Relaxed structures: NaCa2Ga4

Biaxial strain was applied to NaCa2Ga4 in the (100) plane. Positive strain is tensile. Indices refer to the conventional cell of the ordered crystal (Immm). The atoms and the rest of the lattice relaxed, so that the only stress is the imposed one.

NaCa2Ga4 (Immm), relaxed in r2SCAN (VASP):
{"group": "Immm", "cell": {"a": 3.939, "b": 4.385, "c": 19.222}, "sites": [["Ca", "4j", 0, 0.5, 0.1885], ["Ga", "4i", 0, 0, 0.4358], ["Ga", "4j", 0, 0.5, 0.3638], ["Na", "2a", 0, 0, 0]]}

NaCa2Ga4 (Immm), relaxed in PBEsol (VASP):
{"group": "Immm", "cell": {"a": 3.796, "b": 4.399, "c": 19.245}, "sites": [["Ca", "4j", 0, 0.5, 0.1903], ["Ga", "4i", 0, 0, 0.4355], ["Ga", "4j", 0, 0.5, 0.363], ["Na", "2a", 0, 0, 0]]}

NaCa2Ga4 (Immm), -0.75% biaxial strain in the (100) plane, relaxed in r2SCAN (VASP):
{"group": "Immm", "cell": {"a": 3.992, "b": 4.352, "c": 19.081}, "sites": [["Ca", "4j", 0, 0.5, 0.1883], ["Ga", "4i", 0, 0, 0.4356], ["Ga", "4j", 0, 0.5, 0.3636], ["Na", "2a", 0, 0, 0]]}

NaCa2Ga4 (Immm), -0.75% biaxial strain in the (100) plane, relaxed in PBEsol (VASP):
{"group": "Immm", "cell": {"a": 3.834, "b": 4.366, "c": 19.102}, "sites": [["Ca", "4j", 0, 0.5, 0.1902], ["Ga", "4i", 0, 0, 0.4353], ["Ga", "4j", 0, 0.5, 0.3627], ["Na", "2a", 0, 0, 0]]}

NaCa2Ga4 (Immm), -1.5% biaxial strain in the (100) plane, relaxed in r2SCAN (VASP):
{"group": "Immm", "cell": {"a": 4.083, "b": 4.319, "c": 18.936}, "sites": [["Ca", "4j", 0, 0.5, 0.1877], ["Ga", "4i", 0, 0, 0.4353], ["Ga", "4j", 0, 0.5, 0.3634], ["Na", "2a", 0, 0, 0]]}

NaCa2Ga4 (Immm), -1.5% biaxial strain in the (100) plane, relaxed in PBEsol (VASP):
{"group": "Immm", "cell": {"a": 3.874, "b": 4.333, "c": 18.958}, "sites": [["Ca", "4j", 0, 0.5, 0.19], ["Ga", "4i", 0, 0, 0.4352], ["Ga", "4j", 0, 0.5, 0.3625], ["Na", "2a", 0, 0, 0]]}

NaCa2Ga4 (Immm), -2.25% biaxial strain in the (100) plane, relaxed in r2SCAN (VASP):
{"group": "Immm", "cell": {"a": 4.172, "b": 4.286, "c": 18.792}, "sites": [["Ca", "4j", 0, 0.5, 0.187], ["Ga", "4i", 0, 0, 0.4352], ["Ga", "4j", 0, 0.5, 0.3628], ["Na", "2a", 0, 0, 0]]}

NaCa2Ga4 (Immm), -2.25% biaxial strain in the (100) plane, relaxed in PBEsol (VASP):
{"group": "Immm", "cell": {"a": 3.932, "b": 4.3, "c": 18.814}, "sites": [["Ca", "4j", 0, 0.5, 0.1896], ["Ga", "4i", 0, 0, 0.435], ["Ga", "4j", 0, 0.5, 0.3622], ["Na", "2a", 0, 0, 0]]}

NaCa2Ga4 (Immm), -2.25% biaxial strain in the (100) plane, other dimensions held, relaxed in r2SCAN (VASP):
{"group": "Immm", "cell": {"a": 3.94, "b": 4.286, "c": 18.792}, "sites": [["Ca", "4j", 0, 0.5, 0.1891], ["Ga", "4i", 0, 0, 0.4354], ["Ga", "4j", 0, 0.5, 0.363], ["Na", "2a", 0, 0, 0]]}

NaCa2Ga4 (Immm), -2.25% biaxial strain in the (100) plane, other dimensions held, relaxed in PBEsol (VASP):
{"group": "Immm", "cell": {"a": 3.795, "b": 4.3, "c": 18.814}, "sites": [["Ca", "4j", 0, 0.5, 0.1908], ["Ga", "4i", 0, 0, 0.4351], ["Ga", "4j", 0, 0.5, 0.3623], ["Na", "2a", 0, 0, 0]]}
